Crystal record: CuAlSiSe4 (Ama2)

CuAlSiSe4 was modelled from CuAlSiSe4 (I-4; itself made from CuAlGeSe4 by substitution) by rearranging the Si and Cu atoms into a pattern of space group Ama2.

We optimised the atoms and lattice with plane-wave PBE, keeping the symmetry. For comparison we relaxed it with the machine-learned potential PET-OMAD-S.

Computing times, on virtual CPUs of a shared Intel Xeon (Granite Rapids) server
Method | k-points | One run
PBE | 5×5×4 | 4.7 min on 1 CPU
r2SCAN | 5×5×4 | 4.7 min on 1 CPU
PET-OMAD-S | n/a | under 1 s on 1 CPU
One run is the wall time to compute the 14-atom cell from scratch, at fixed geometry with those k-points, plus any analysis of its bands, orbitals and charges, which differs between methods.

The density of states is a broadened average over interpolated bands, and can be 20% or more from the value at the Fermi level itself. The orbitals' densities at the program's own Fermi level add up to more than the PBE density of states. Two such values in three are over 10% too low, and some by half.

The crystal is orthorhombic (Ama2). Its primitive cell in extended XYZ format, in Å:
14
Lattice="-2.7488 2.7488 -5.445 -2.7488 2.7488 5.445 5.6135 5.6135 0" pbc="T T T"
Al -2.49 5.297 -2.747
Al 2.606 5.814 -2.747
Si -2.749 2.749 -0.089
Si 0.058 5.556 -0.089
Cu 0.058 5.556 -5.327
Cu -2.749 2.749 -5.327
Se 1.422 6.998 1.343
Se -1.148 3.954 -4.056
Se -1.306 4.113 1.343
Se 1.263 7.157 -4.056
Se 1.487 9.688 -1.368
Se 1.384 4.178 -1.368
Se -1.371 1.423 -1.368
Se -1.268 6.933 -1.368

At 0 K, PET-OMAD-S finds no imaginary vibration in a supercell of 56 atoms. In PBE another ordering, of space group I-4, lies 132 meV/atom lower.

Method | Formation energy (eV/atom) | Volume per atom (Å³) | Bulk modulus (GPa) | Density of states within 0.4 eV of E_F (states/eV per atom)
PBE | −0.405 | 24.01 | n/a | 0.29
PET-OMAD-S | −0.389 | 22.49 | 40 | n/a

It has no band gap in PBE, and the states at the Fermi level are mainly Se p and Cu d.